Relaxed structures: HfN

Biaxial strain was applied to HfN in the (001) plane. Positive strain is tensile. The atoms and the rest of the lattice relaxed, so that the only stress is the imposed one.

HfN (Fm-3m), -3% biaxial strain in the (001) plane, relaxed in r2SCAN (VASP):
{"group": "I4/mmm", "cell": {"a": 3.094, "c": 4.565}, "sites": [["Hf", "2a", 0, 0, 0], ["N", "2b", 0, 0, 0.5]]}

HfN (Fm-3m), -3% biaxial strain in the (001) plane, relaxed in PBE (GPAW):
{"group": "I4/mmm", "cell": {"a": 3.12, "c": 4.602}, "sites": [["Hf", "2a", 0, 0, 0], ["N", "2b", 0, 0, 0.5]]}

HfN (Fm-3m), -3% biaxial strain in the (001) plane, relaxed in LDA (VASP):
{"group": "I4/mmm", "cell": {"a": 3.062, "c": 4.51}, "sites": [["Hf", "2a", 0, 0, 0], ["N", "2b", 0, 0, 0.5]]}

HfN (Fm-3m), -3% biaxial strain in the (001) plane, relaxed in SCAN (VASP):
{"group": "I4/mmm", "cell": {"a": 3.084, "c": 4.544}, "sites": [["Hf", "2a", 0, 0, 0], ["N", "2b", 0, 0, 0.5]]}

HfN (Fm-3m), -1.5% biaxial strain in the (001) plane, relaxed in r2SCAN (VASP):
{"group": "I4/mmm", "cell": {"a": 3.142, "c": 4.538}, "sites": [["Hf", "2a", 0, 0, 0], ["N", "2b", 0, 0, 0.5]]}

HfN (Fm-3m), -1.5% biaxial strain in the (001) plane, relaxed in PBE (GPAW):
{"group": "I4/mmm", "cell": {"a": 3.168, "c": 4.575}, "sites": [["Hf", "2a", 0, 0, 0], ["N", "2b", 0, 0, 0.5]]}

HfN (Fm-3m), -1.5% biaxial strain in the (001) plane, relaxed in LDA (VASP):
{"group": "I4/mmm", "cell": {"a": 3.109, "c": 4.487}, "sites": [["Hf", "2a", 0, 0, 0], ["N", "2b", 0, 0, 0.5]]}

HfN (Fm-3m), -1.5% biaxial strain in the (001) plane, relaxed in SCAN (VASP):
{"group": "I4/mmm", "cell": {"a": 3.132, "c": 4.518}, "sites": [["Hf", "2a", 0, 0, 0], ["N", "2b", 0, 0, 0.5]]}

HfN (Fm-3m), +1.5% biaxial strain in the (001) plane, relaxed in r2SCAN (VASP):
{"group": "I4/mmm", "cell": {"a": 3.238, "c": 4.484}, "sites": [["Hf", "2a", 0, 0, 0], ["N", "2b", 0, 0, 0.5]]}

HfN (Fm-3m), +1.5% biaxial strain in the (001) plane, relaxed in SCAN (VASP):
{"group": "I4/mmm", "cell": {"a": 3.227, "c": 4.465}, "sites": [["Hf", "2a", 0, 0, 0], ["N", "2b", 0, 0, 0.5]]}

HfN (Fm-3m), +3% biaxial strain in the (001) plane, relaxed in r2SCAN (VASP):
{"group": "I4/mmm", "cell": {"a": 3.286, "c": 4.455}, "sites": [["Hf", "2a", 0, 0, 0], ["N", "2b", 0, 0, 0.5]]}

HfN (Fm-3m), +3% biaxial strain in the (001) plane, relaxed in PBE (GPAW):
{"group": "I4/mmm", "cell": {"a": 3.313, "c": 4.494}, "sites": [["Hf", "2a", 0, 0, 0], ["N", "2b", 0, 0, 0.5]]}

HfN (Fm-3m), +3% biaxial strain in the (001) plane, relaxed in LDA (VASP):
{"group": "I4/mmm", "cell": {"a": 3.251, "c": 4.414}, "sites": [["Hf", "2a", 0, 0, 0], ["N", "2b", 0, 0, 0.5]]}

HfN (Fm-3m), +3% biaxial strain in the (001) plane, relaxed in SCAN (VASP):
{"group": "I4/mmm", "cell": {"a": 3.275, "c": 4.437}, "sites": [["Hf", "2a", 0, 0, 0], ["N", "2b", 0, 0, 0.5]]}

HfN (Fm-3m), +3% biaxial strain in the (001) plane, other dimensions held, relaxed in r2SCAN (VASP):
{"group": "I4/mmm", "cell": {"a": 3.286, "c": 4.511}, "sites": [["Hf", "2a", 0, 0, 0], ["N", "2b", 0, 0, 0.5]]}

HfN (Fm-3m), +3% biaxial strain in the (001) plane, other dimensions held, relaxed in PBE (GPAW):
{"group": "I4/mmm", "cell": {"a": 3.313, "c": 4.549}, "sites": [["Hf", "2a", 0, 0, 0], ["N", "2b", 0, 0, 0.5]]}

HfN (Fm-3m), +3% biaxial strain in the (001) plane, other dimensions held, relaxed in LDA (VASP):
{"group": "I4/mmm", "cell": {"a": 3.251, "c": 4.464}, "sites": [["Hf", "2a", 0, 0, 0], ["N", "2b", 0, 0, 0.5]]}

HfN (Fm-3m), +3% biaxial strain in the (001) plane, other dimensions held, relaxed in SCAN (VASP):
{"group": "I4/mmm", "cell": {"a": 3.275, "c": 4.497}, "sites": [["Hf", "2a", 0, 0, 0], ["N", "2b", 0, 0, 0.5]]}
